Relaxed structures: In2GaAl2Sb5

In In2GaAl2Sb5, every Sb atom was replaced by N or As. Each began in the structure of In2GaAl2Sb5, and the atoms and the lattice relaxed within its symmetry.

In2GaAl2Sb5 (I-4m2), relaxed in r2SCAN (VASP):
{"group": "I-4m2", "cell": {"a": 4.476, "c": 31.533}, "sites": [["Al", "4e", 0, 0, 0.095], ["Ga", "2b", 0, 0, 0.5], ["In", "4e", 0, 0, 0.3036], ["Sb", "2c", 0, 0.5, 0.25], ["Sb", "4f", 0, 0.5, 0.0474], ["Sb", "4f", 0, 0.5, 0.6422]]}

In2GaAl2Sb5 (I-4m2), relaxed in PBEsol (VASP):
{"group": "I-4m2", "cell": {"a": 4.464, "c": 31.328}, "sites": [["Al", "4e", 0, 0, 0.0951], ["Ga", "2b", 0, 0, 0.5], ["In", "4e", 0, 0, 0.3035], ["Sb", "2c", 0, 0.5, 0.25], ["Sb", "4f", 0, 0.5, 0.0473], ["Sb", "4f", 0, 0.5, 0.6425]]}

In2GaAl2Sb5 (I-4m2), relaxed in mBEEF (VASP):
{"group": "I-4m2", "cell": {"a": 4.468, "c": 31.565}, "sites": [["Al", "4e", 0, 0, 0.0954], ["Ga", "2b", 0, 0, 0.5], ["In", "4e", 0, 0, 0.3032], ["Sb", "2c", 0, 0.5, 0.25], ["Sb", "4f", 0, 0.5, 0.0477], ["Sb", "4f", 0, 0.5, 0.6428]]}

In2GaAl2Sb5 (I-4m2), relaxed in optB88-vdW (SIESTA):
{"group": "I-4m2", "cell": {"a": 4.544, "c": 31.96}, "sites": [["Al", "4e", 0, 0, 0.0952], ["Ga", "2b", 0, 0, 0.5], ["In", "4e", 0, 0, 0.3036], ["Sb", "2c", 0, 0.5, 0.25], ["Sb", "4f", 0, 0.5, 0.0477], ["Sb", "4f", 0, 0.5, 0.6423]]}

In2GaAl2N5 (I-4m2), relaxed in PBEsol (VASP):
{"group": "I-4m2", "cell": {"a": 3.276, "c": 23.28}, "sites": [["Al", "4e", 0, 0, 0.0903], ["Ga", "2b", 0, 0, 0.5], ["In", "4e", 0, 0, 0.3081], ["N", "2c", 0, 0.5, 0.25], ["N", "4f", 0, 0.5, 0.0472], ["N", "4f", 0, 0.5, 0.6329]]}

In2GaAl2N5 (I-4m2), relaxed in mBEEF (VASP):
{"group": "I-4m2", "cell": {"a": 3.267, "c": 23.369}, "sites": [["Al", "4e", 0, 0, 0.0901], ["Ga", "2b", 0, 0, 0.5], ["In", "4e", 0, 0, 0.3083], ["N", "2c", 0, 0.5, 0.25], ["N", "4f", 0, 0.5, 0.0473], ["N", "4f", 0, 0.5, 0.6325]]}

In2GaAl2N5 (I-4m2), relaxed in optB88-vdW (SIESTA):
{"group": "I-4m2", "cell": {"a": 3.316, "c": 23.664}, "sites": [["Al", "4e", 0, 0, 0.0902], ["Ga", "2b", 0, 0, 0.5], ["In", "4e", 0, 0, 0.3084], ["N", "2c", 0, 0.5, 0.25], ["N", "4f", 0, 0.5, 0.0475], ["N", "4f", 0, 0.5, 0.6323]]}

In2GaAl2As5 (I-4m2), relaxed in r2SCAN (VASP):
{"group": "I-4m2", "cell": {"a": 4.13, "c": 29.276}, "sites": [["Al", "4e", 0, 0, 0.0942], ["As", "2c", 0, 0.5, 0.25], ["As", "4f", 0, 0.5, 0.0474], ["As", "4f", 0, 0.5, 0.6405], ["Ga", "2b", 0, 0, 0.5], ["In", "4e", 0, 0, 0.3044]]}

In2GaAl2As5 (I-4m2), relaxed in PBEsol (VASP):
{"group": "I-4m2", "cell": {"a": 4.129, "c": 29.193}, "sites": [["Al", "4e", 0, 0, 0.0943], ["As", "2c", 0, 0.5, 0.25], ["As", "4f", 0, 0.5, 0.0473], ["As", "4f", 0, 0.5, 0.6408], ["Ga", "2b", 0, 0, 0.5], ["In", "4e", 0, 0, 0.3043]]}

In2GaAl2As5 (I-4m2), relaxed in mBEEF (VASP):
{"group": "I-4m2", "cell": {"a": 4.128, "c": 29.398}, "sites": [["Al", "4e", 0, 0, 0.0945], ["As", "2c", 0, 0.5, 0.25], ["As", "4f", 0, 0.5, 0.0477], ["As", "4f", 0, 0.5, 0.6408], ["Ga", "2b", 0, 0, 0.5], ["In", "4e", 0, 0, 0.3041]]}

In2GaAl2As5 (I-4m2), relaxed in optB88-vdW (SIESTA):
{"group": "I-4m2", "cell": {"a": 4.2, "c": 29.733}, "sites": [["Al", "4e", 0, 0, 0.0944], ["As", "2c", 0, 0.5, 0.25], ["As", "4f", 0, 0.5, 0.0477], ["As", "4f", 0, 0.5, 0.6406], ["Ga", "2b", 0, 0, 0.5], ["In", "4e", 0, 0, 0.3044]]}

In2GaAl2As5 (I-4m2), held on the lattice of In2GaAl2Sb5, relaxed in r2SCAN (VASP):
{"group": "I-4m2", "cell": {"a": 4.476, "c": 31.535}, "sites": [["Al", "4e", 0, 0, 0.0949], ["As", "2c", 0, 0.5, 0.25], ["As", "4f", 0, 0.5, 0.048], ["As", "4f", 0, 0.5, 0.6414], ["Ga", "2b", 0, 0, 0.5], ["In", "4e", 0, 0, 0.304]]}

In2GaAl2As5 (I-4m2), held on the lattice of In2GaAl2Sb5, relaxed in PBEsol (VASP):
{"group": "I-4m2", "cell": {"a": 4.464, "c": 31.328}, "sites": [["Al", "4e", 0, 0, 0.095], ["As", "2c", 0, 0.5, 0.25], ["As", "4f", 0, 0.5, 0.0479], ["As", "4f", 0, 0.5, 0.6417], ["Ga", "2b", 0, 0, 0.5], ["In", "4e", 0, 0, 0.3039]]}

In2GaAl2As5 (I-4m2), held on the lattice of In2GaAl2Sb5, relaxed in mBEEF (VASP):
{"group": "I-4m2", "cell": {"a": 4.468, "c": 31.564}, "sites": [["Al", "4e", 0, 0, 0.095], ["As", "2c", 0, 0.5, 0.25], ["As", "4f", 0, 0.5, 0.0483], ["As", "4f", 0, 0.5, 0.6414], ["Ga", "2b", 0, 0, 0.5], ["In", "4e", 0, 0, 0.304]]}

In2GaAl2As5 (I-4m2), held on the lattice of In2GaAl2Sb5, relaxed in optB88-vdW (SIESTA):
{"group": "I-4m2", "cell": {"a": 4.544, "c": 31.96}, "sites": [["Al", "4e", 0, 0, 0.095], ["As", "2c", 0, 0.5, 0.25], ["As", "4f", 0, 0.5, 0.0484], ["As", "4f", 0, 0.5, 0.6413], ["Ga", "2b", 0, 0, 0.5], ["In", "4e", 0, 0, 0.3041]]}
